Relaxed structures: Ta5Si3

In Ta5Si3, one Si atom in 12 (10-fold site) was replaced by Fe, Cd or Au. All runs used one cell of 32 atoms, in which the atoms and the lattice relaxed.

Ta5Si3 (Fmmm), relaxed in HSE03:
{"group": "Fmmm", "cell": {"a": 9.225, "b": 9.228, "c": 11.864}, "sites": [["Si", "8f", 0.25, 0.25, 0.25], ["Si", "8g", 0.1299, 0, 0.5], ["Si", "8h", 0, 0.1298, 0], ["Ta", "8e", 0.25, 0.25, 0], ["Ta", "16m", 0, 0.1649, 0.3502], ["Ta", "16n", 0.1649, 0, 0.15]]}

Fe substituting for Si (10-fold site) in Ta5Si3 (Fmmm), 1 in 12, spin-polarized, relaxed in r2SCAN:
{"group": "C222", "cell": {"a": 9.239, "b": 11.88, "c": 9.234}, "sites": [["Fe", "2b", 0, 0.5, 0], ["Si", "2a", 0, 0, 0], ["Si", "2c", 0, 0.5, 0.5], ["Si", "2d", 0, 0, 0.5], ["Si", "4k", 0.25, 0.25, 0.6207], ["Si", "4k", 0.25, 0.25, 0.8794], ["Si", "8l", 0.1207, 0.2496, 0.2497], ["Ta", "4g", 0, 0.2488, 0], ["Ta", "4h", 0, 0.2498, 0.5], ["Ta", "8l", 0.0835, 0.3996, 0.751], ["Ta", "8l", 0.085, 0.0999, 0.7502], ["Ta", "8l", 0.2493, 0.3998, 0.0836], ["Ta", "8l", 0.2496, 0.4, 0.415]]}

Fe substituting for Si (10-fold site) in Ta5Si3 (Fmmm), 1 in 12, spin-polarized, relaxed in PBEsol:
{"group": "C222", "cell": {"a": 9.196, "b": 11.821, "c": 9.193}, "sites": [["Fe", "2b", 0, 0.5, 0], ["Si", "2a", 0, 0, 0], ["Si", "2c", 0, 0.5, 0.5], ["Si", "2d", 0, 0, 0.5], ["Si", "4k", 0.25, 0.25, 0.6204], ["Si", "4k", 0.25, 0.25, 0.8804], ["Si", "8l", 0.12, 0.2491, 0.2496], ["Ta", "4g", 0, 0.2494, 0], ["Ta", "4h", 0, 0.2492, 0.5], ["Ta", "8l", 0.0837, 0.4005, 0.7528], ["Ta", "8l", 0.0858, 0.0994, 0.7507], ["Ta", "8l", 0.247, 0.4008, 0.0838], ["Ta", "8l", 0.2492, 0.4004, 0.4145]]}

Fe substituting for Si (10-fold site) in Ta5Si3 (Fmmm), 1 in 12, spin-polarized, relaxed in HSE06:
{"group": "C222", "cell": {"a": 9.242, "b": 11.898, "c": 9.22}, "sites": [["Fe", "2b", 0, 0.5, 0], ["Si", "2a", 0, 0, 0], ["Si", "2c", 0, 0.5, 0.5], ["Si", "2d", 0, 0, 0.5], ["Si", "4k", 0.25, 0.25, 0.6208], ["Si", "4k", 0.25, 0.25, 0.88], ["Si", "8l", 0.1206, 0.2502, 0.2499], ["Ta", "4g", 0, 0.2483, 0], ["Ta", "4h", 0, 0.2501, 0.5], ["Ta", "8l", 0.0838, 0.3992, 0.7505], ["Ta", "8l", 0.0846, 0.1, 0.7499], ["Ta", "8l", 0.2476, 0.1, 0.0851], ["Ta", "8l", 0.2499, 0.0999, 0.4153]]}

Fe substituting for Si (10-fold site) in Ta5Si3 (Fmmm), 1 in 12, spin-polarized, relaxed in HSE03:
{"group": "C222", "cell": {"a": 9.247, "b": 11.902, "c": 9.226}, "sites": [["Fe", "2b", 0, 0.5, 0], ["Si", "2a", 0, 0, 0], ["Si", "2c", 0, 0.5, 0.5], ["Si", "2d", 0, 0, 0.5], ["Si", "4k", 0.25, 0.25, 0.6207], ["Si", "4k", 0.25, 0.25, 0.88], ["Si", "8l", 0.1206, 0.2501, 0.2499], ["Ta", "4g", 0, 0.2484, 0], ["Ta", "4h", 0, 0.2501, 0.5], ["Ta", "8l", 0.0838, 0.3992, 0.7505], ["Ta", "8l", 0.0846, 0.1, 0.7499], ["Ta", "8l", 0.2477, 0.1, 0.0851], ["Ta", "8l", 0.2499, 0.0999, 0.4152]]}

Cd substituting for Si (10-fold site) in Ta5Si3 (Fmmm), 1 in 12, relaxed in r2SCAN:
{"group": "C222", "cell": {"a": 9.286, "b": 11.887, "c": 9.287}, "sites": [["Cd", "2b", 0, 0.5, 0], ["Si", "2a", 0, 0, 0], ["Si", "2c", 0, 0.5, 0.5], ["Si", "2d", 0, 0, 0.5], ["Si", "4k", 0.25, 0.25, 0.6194], ["Si", "4k", 0.25, 0.25, 0.8789], ["Si", "8l", 0.1202, 0.2518, 0.2502], ["Ta", "4g", 0, 0.2493, 0], ["Ta", "4h", 0, 0.2496, 0.5], ["Ta", "8l", 0.0845, 0.1001, 0.7492], ["Ta", "8l", 0.0867, 0.3983, 0.7412], ["Ta", "8l", 0.2407, 0.1018, 0.0863], ["Ta", "8l", 0.2487, 0.1001, 0.415]]}

Cd substituting for Si (10-fold site) in Ta5Si3 (Fmmm), 1 in 12, relaxed in PBEsol:
{"group": "C222", "cell": {"a": 9.252, "b": 11.835, "c": 9.251}, "sites": [["Cd", "2b", 0, 0.5, 0], ["Si", "2a", 0, 0, 0], ["Si", "2c", 0, 0.5, 0.5], ["Si", "2d", 0, 0, 0.5], ["Si", "4k", 0.25, 0.25, 0.6187], ["Si", "4k", 0.25, 0.25, 0.8796], ["Si", "8l", 0.1195, 0.2519, 0.2502], ["Ta", "4g", 0, 0.2499, 0], ["Ta", "4h", 0, 0.2496, 0.5], ["Ta", "8l", 0.0849, 0.0997, 0.7493], ["Ta", "8l", 0.0873, 0.3989, 0.7413], ["Ta", "8l", 0.2408, 0.1013, 0.0868], ["Ta", "8l", 0.2487, 0.0997, 0.4145]]}

Cd substituting for Si (10-fold site) in Ta5Si3 (Fmmm), 1 in 12, relaxed in HSE06:
{"group": "C222", "cell": {"a": 9.274, "b": 11.894, "c": 9.275}, "sites": [["Cd", "2b", 0, 0.5, 0], ["Si", "2a", 0, 0, 0], ["Si", "2c", 0, 0.5, 0.5], ["Si", "2d", 0, 0, 0.5], ["Si", "4k", 0.25, 0.25, 0.6192], ["Si", "4k", 0.25, 0.25, 0.8791], ["Si", "8l", 0.12, 0.2518, 0.2502], ["Ta", "4g", 0, 0.249, 0], ["Ta", "4h", 0, 0.2496, 0.5], ["Ta", "8l", 0.0847, 0.0998, 0.7491], ["Ta", "8l", 0.0867, 0.3983, 0.7412], ["Ta", "8l", 0.2407, 0.1017, 0.0864], ["Ta", "8l", 0.2486, 0.1, 0.415]]}

Cd substituting for Si (10-fold site) in Ta5Si3 (Fmmm), 1 in 12, relaxed in HSE03:
{"group": "C222", "cell": {"a": 9.28, "b": 11.899, "c": 9.281}, "sites": [["Cd", "2b", 0, 0.5, 0], ["Si", "2a", 0, 0, 0], ["Si", "2c", 0, 0.5, 0.5], ["Si", "2d", 0, 0, 0.5], ["Si", "4k", 0.25, 0.25, 0.6191], ["Si", "4k", 0.25, 0.25, 0.8791], ["Si", "8l", 0.12, 0.2518, 0.2502], ["Ta", "4g", 0, 0.2491, 0], ["Ta", "4h", 0, 0.2496, 0.5], ["Ta", "8l", 0.0847, 0.0999, 0.7491], ["Ta", "8l", 0.0868, 0.3983, 0.7412], ["Ta", "8l", 0.2406, 0.1018, 0.0864], ["Ta", "8l", 0.2486, 0.0999, 0.4149]]}

Au substituting for Si (10-fold site) in Ta5Si3 (Fmmm), 1 in 12, relaxed in r2SCAN:
{"group": "C222", "cell": {"a": 9.276, "b": 11.864, "c": 9.279}, "sites": [["Au", "2b", 0, 0.5, 0], ["Si", "2a", 0, 0, 0], ["Si", "2c", 0, 0.5, 0.5], ["Si", "2d", 0, 0, 0.5], ["Si", "4k", 0.25, 0.25, 0.6197], ["Si", "4k", 0.25, 0.25, 0.8795], ["Si", "8l", 0.1201, 0.2515, 0.25], ["Ta", "4g", 0, 0.2519, 0], ["Ta", "4h", 0, 0.2493, 0.5], ["Ta", "8l", 0.0847, 0.0999, 0.7498], ["Ta", "8l", 0.0866, 0.399, 0.7427], ["Ta", "8l", 0.242, 0.101, 0.0863], ["Ta", "8l", 0.2491, 0.1, 0.4148]]}

Au substituting for Si (10-fold site) in Ta5Si3 (Fmmm), 1 in 12, relaxed in PBEsol:
{"group": "C222", "cell": {"a": 9.242, "b": 11.813, "c": 9.244}, "sites": [["Au", "2b", 0, 0.5, 0], ["Si", "2a", 0, 0, 0], ["Si", "2c", 0, 0.5, 0.5], ["Si", "2d", 0, 0, 0.5], ["Si", "4k", 0.25, 0.25, 0.6191], ["Si", "4k", 0.25, 0.25, 0.8803], ["Si", "8l", 0.1194, 0.2515, 0.25], ["Ta", "4g", 0, 0.2526, 0], ["Ta", "4h", 0, 0.2492, 0.5], ["Ta", "8l", 0.085, 0.0996, 0.7499], ["Ta", "8l", 0.0872, 0.3996, 0.743], ["Ta", "8l", 0.2423, 0.1005, 0.0868], ["Ta", "8l", 0.2492, 0.0996, 0.4143]]}

Au substituting for Si (10-fold site) in Ta5Si3 (Fmmm), 1 in 12, relaxed in HSE06:
{"group": "C222", "cell": {"a": 9.263, "b": 11.871, "c": 9.267}, "sites": [["Au", "2b", 0, 0.5, 0], ["Si", "2a", 0, 0, 0], ["Si", "2c", 0, 0.5, 0.5], ["Si", "2d", 0, 0, 0.5], ["Si", "4k", 0.25, 0.25, 0.6196], ["Si", "4k", 0.25, 0.25, 0.8798], ["Si", "8l", 0.1199, 0.2516, 0.25], ["Ta", "4g", 0, 0.252, 0], ["Ta", "4h", 0, 0.2494, 0.5], ["Ta", "8l", 0.0849, 0.0997, 0.7497], ["Ta", "8l", 0.0867, 0.399, 0.7428], ["Ta", "8l", 0.242, 0.1009, 0.0864], ["Ta", "8l", 0.249, 0.0998, 0.4147]]}

Au substituting for Si (10-fold site) in Ta5Si3 (Fmmm), 1 in 12, relaxed in HSE03:
{"group": "C222", "cell": {"a": 9.269, "b": 11.876, "c": 9.272}, "sites": [["Au", "2b", 0, 0.5, 0], ["Si", "2a", 0, 0, 0], ["Si", "2c", 0, 0.5, 0.5], ["Si", "2d", 0, 0, 0.5], ["Si", "4k", 0.25, 0.25, 0.6195], ["Si", "4k", 0.25, 0.25, 0.8798], ["Si", "8l", 0.1198, 0.2515, 0.25], ["Ta", "4g", 0, 0.252, 0], ["Ta", "4h", 0, 0.2494, 0.5], ["Ta", "8l", 0.0849, 0.0997, 0.7498], ["Ta", "8l", 0.0867, 0.3991, 0.7428], ["Ta", "8l", 0.242, 0.1009, 0.0864], ["Ta", "8l", 0.249, 0.0998, 0.4147]]}
